AgTaS3 (Amm2)

AgTaS3 was modelled from NaTaS3 (Amm2; itself made from KNbO3 by substitution) by replacing Na by Ag.

How was it computed?
PBEsol: plane-wave DFT (Quantum ESPRESSO), gave the structure

Computing times, on virtual CPUs of a shared server
Method | k-points | One run
PBEsol (Quantum ESPRESSO) | 8×7×7 | 89 s on 4 CPUs
LAK (VASP) | 8×7×7 | not given
One run is the wall time to compute the 5-atom cell from scratch, at fixed geometry with those k-points, plus any analysis of its bands, orbitals and charges, which differs between methods.

The cell's proportions changed by 27% as it relaxed. A machine-learned potential finds that this structure, once disturbed, distorts and gains at least 162 meV per atom. The formation energy's elemental references include the S8 molecule.

Where are the atoms?
data_AgTaS3
_symmetry_space_group_name_H-M 'Amm2'
_symmetry_Int_Tables_number 38
_cell_length_a 4.167
_cell_length_b 7.575
_cell_length_c 6.011
_cell_angle_alpha 90
_cell_angle_beta 90
_cell_angle_gamma 90
loop_
_atom_site_label
_atom_site_fract_x
_atom_site_fract_y
_atom_site_fract_z
Ag1 0.5 0 0.5927
S1 0 0.3012 0.1753
S2 0.5 0 0.1745
Ta1 0 0 0.9902

What does the calculation predict?
Property | PBEsol
Formation energy (eV/atom) | −0.474
Volume per atom (Å³) | 18.97

It has no band gap in PBEsol. Local-orbital LDA in the program SIESTA disagrees on the formation energy, giving −0.680 eV/atom. The machine-learned potential PET-OMat-S has no result, as its cell changes shape by over a third as it relaxes.